Relaxed structures: RuTe2

Hydrostatic pressure was applied to RuTe2. The atoms and the lattice relaxed at each pressure.

RuTe2 (Pa-3), relaxed in LDA (VASP):
{"group": "Pa-3", "cell": {"a": 6.349}, "sites": [["Ru", "4a", 0, 0, 0], ["Te", "8c", 0.1283, 0.6283, 0.8717]]}

RuTe2 (Pa-3), relaxed in LAK (VASP):
{"group": "Pa-3", "cell": {"a": 6.566}, "sites": [["Ru", "4a", 0, 0, 0], ["Te", "8c", 0.1252, 0.6252, 0.8748]]}

RuTe2 (Pa-3), at 1 GPa, relaxed in r2SCAN (VASP):
{"group": "Pa-3", "cell": {"a": 6.422}, "sites": [["Ru", "4a", 0, 0, 0], ["Te", "8c", 0.1268, 0.6268, 0.8732]]}

RuTe2 (Pa-3), at 1 GPa, relaxed in PBEsol (Quantum ESPRESSO):
{"group": "Pa-3", "cell": {"a": 6.384}, "sites": [["Ru", "4a", 0, 0, 0], ["Te", "8c", 0.1281, 0.6281, 0.8719]]}

RuTe2 (Pa-3), at 1 GPa, relaxed in LAK (VASP):
{"group": "Pa-3", "cell": {"a": 6.543}, "sites": [["Ru", "4a", 0, 0, 0], ["Te", "8c", 0.1254, 0.6254, 0.8746]]}

RuTe2 (Pa-3), at 2 GPa, relaxed in r2SCAN (VASP):
{"group": "Pa-3", "cell": {"a": 6.405}, "sites": [["Ru", "4a", 0, 0, 0], ["Te", "8c", 0.1269, 0.6269, 0.8731]]}

RuTe2 (Pa-3), at 2 GPa, relaxed in PBEsol (Quantum ESPRESSO):
{"group": "Pa-3", "cell": {"a": 6.369}, "sites": [["Ru", "4a", 0, 0, 0], ["Te", "8c", 0.1281, 0.6281, 0.8719]]}

RuTe2 (Pa-3), at 2 GPa, relaxed in LAK (VASP):
{"group": "Pa-3", "cell": {"a": 6.521}, "sites": [["Ru", "4a", 0, 0, 0], ["Te", "8c", 0.1255, 0.6255, 0.8745]]}

RuTe2 (Pa-3), at 3 GPa, relaxed in r2SCAN (VASP):
{"group": "Pa-3", "cell": {"a": 6.389}, "sites": [["Ru", "4a", 0, 0, 0], ["Te", "8c", 0.1269, 0.6269, 0.8731]]}

RuTe2 (Pa-3), at 3 GPa, relaxed in PBEsol (Quantum ESPRESSO):
{"group": "Pa-3", "cell": {"a": 6.354}, "sites": [["Ru", "4a", 0, 0, 0], ["Te", "8c", 0.1281, 0.6281, 0.8719]]}

RuTe2 (Pa-3), at 3 GPa, relaxed in LDA (VASP):
{"group": "Pa-3", "cell": {"a": 6.306}, "sites": [["Ru", "4a", 0, 0, 0], ["Te", "8c", 0.1284, 0.6284, 0.8716]]}

RuTe2 (Pa-3), at 3 GPa, relaxed in LAK (VASP):
{"group": "Pa-3", "cell": {"a": 6.501}, "sites": [["Ru", "4a", 0, 0, 0], ["Te", "8c", 0.1257, 0.6257, 0.8743]]}
